Cu2Ge4Sb5As (Cm)

This crystal was derived from CuGe2As3 (Imm2) by replacing 83.3% of the As by Sb in an ordered pattern.

We optimised the atoms and lattice with plane-wave r2SCAN, keeping the symmetry. For comparison we relaxed it with the hybrid HSE06 and PBEsol.

Computing times, on virtual CPUs of a shared AMD EPYC server
Method | k-points | One run
r2SCAN | 6×6×5 | 2.3 min on 2 CPUs
PBEsol | 6×6×5 | 2.9 min on 1 CPU
HSE06 | 6×6×5 | 2.1 min on 12 CPUs
One run is the wall time to compute the 12-atom cell from scratch, at fixed geometry with those k-points, plus any analysis of its bands, orbitals and charges, which differs between methods.

HSE06 tends to make a metal's bands too wide and its moments too large, so a GGA is often nearer to measurement. The density of states is a broadened average over interpolated bands, and can be 20% or more from the value at the Fermi level itself.

{"space_group": "Cm (No. 8)", "abc_angstrom": [7.327, 12.631, 7.325], "angles": [90, 109.22, 90], "sites": [["Cu", "2a", 0.995, 0, 0.9765], ["Cu", "2a", 0.5205, 0, 0.5074], ["Ge", "4b", 0.4834, 0.3438, 0.5154], ["Ge", "4b", 0.4874, 0.1652, 0.0144], ["Sb", "2a", 0.3528, 0, 0.1476], ["As", "2a", 0.8594, 0, 0.6394], ["Sb", "4b", 0.3724, 0.3459, 0.1252], ["Sb", "4b", 0.375, 0.1584, 0.6276]]}

At 0 K, r2SCAN finds no imaginary vibration at the zone centre. In r2SCAN it is unstable against its elements.

Formation energy (eV/atom): r2SCAN gives 0.053, HSE06 gives 0.032, PBEsol gives 0.095
Volume per atom (Å³): r2SCAN gives 26.67, HSE06 gives 26.73, PBEsol gives 26.36
Bulk modulus (GPa): PBEsol gives 59
Density of states within 0.4 eV of E_F (states/eV per atom): r2SCAN gives 0.14, HSE06 gives 0.07, PBEsol gives 0.18
Shear modulus (GPa): PBEsol gives 27
Debye temperature from elasticity (K): PBEsol gives 240

It has no band gap in r2SCAN. It has none in HSE06 either.